Relaxed structures: SnGe2Te3

Biaxial strain was applied to SnGe2Te3 in the (100) plane. Positive strain is tensile. Indices refer to the conventional cell of the ordered crystal (Cm). The atoms and the rest of the lattice relaxed, so that the only stress is the imposed one.

SnGe2Te3 (Cm), relaxed in PBE (VASP):
{"group": "Cm", "cell": {"a": 19.012, "b": 4.318, "c": 4.512, "beta": 101.33}, "sites": [["Ge", "2a", 0.1696, 0.5, 0.6872], ["Ge", "2a", 0.3334, 0, 0.3595], ["Sn", "2a", 0.0005, 0, 0.9891], ["Te", "2a", 0.1648, 0, 0.0987], ["Te", "2a", 0.3221, 0.5, 0.7675], ["Te", "2a", 0.4886, 0, 0.451]]}

SnGe2Te3 (Cm), -1% biaxial strain in the (100) plane, relaxed in PBE (VASP):
{"group": "Cm", "cell": {"a": 19.064, "b": 4.275, "c": 4.467, "beta": 101.41}, "sites": [["Ge", "2a", 0.1704, 0.5, 0.6836], ["Ge", "2a", 0.3332, 0, 0.3573], ["Sn", "2a", 0.0011, 0, 0.9852], ["Te", "2a", 0.1646, 0, 0.1019], ["Te", "2a", 0.3221, 0.5, 0.7731], ["Te", "2a", 0.4875, 0, 0.4517]]}

SnGe2Te3 (Cm), -2% biaxial strain in the (100) plane, relaxed in PBE (VASP):
{"group": "Cm", "cell": {"a": 19.146, "b": 4.231, "c": 4.422, "beta": 101.51}, "sites": [["Ge", "2a", 0.1716, 0.5, 0.6812], ["Ge", "2a", 0.3329, 0, 0.3539], ["Sn", "2a", 0.0022, 0, 0.9814], ["Te", "2a", 0.1645, 0, 0.1068], ["Te", "2a", 0.322, 0.5, 0.7785], ["Te", "2a", 0.4858, 0, 0.4512]]}

SnGe2Te3 (Cm), -3% biaxial strain in the (100) plane, relaxed in PBE (VASP):
{"group": "Cm", "cell": {"a": 19.285, "b": 4.188, "c": 4.377, "beta": 101.55}, "sites": [["Ge", "2a", 0.1677, 0.5, 0.6495], ["Ge", "2a", 0.3266, 0, 0.3218], ["Sn", "2a", 0.4961, 0.5, 0.0212], ["Te", "2a", 0.017, 0.5, 0.5501], ["Te", "2a", 0.1782, 0, 0.2158], ["Te", "2a", 0.3353, 0.5, 0.8886]]}

SnGe2Te3 (Cm), -3% biaxial strain in the (100) plane, other dimensions held, relaxed in PBE (VASP):
{"group": "Cm", "cell": {"a": 18.991, "b": 4.188, "c": 4.377, "beta": 100.99}, "sites": [["Ge", "2a", 0.1673, 0.5, 0.6506], ["Ge", "2a", 0.3289, 0, 0.3201], ["Sn", "2a", 0.4979, 0.5, 0.0207], ["Te", "2a", 0.0137, 0.5, 0.5491], ["Te", "2a", 0.1779, 0, 0.2197], ["Te", "2a", 0.3353, 0.5, 0.8867]]}
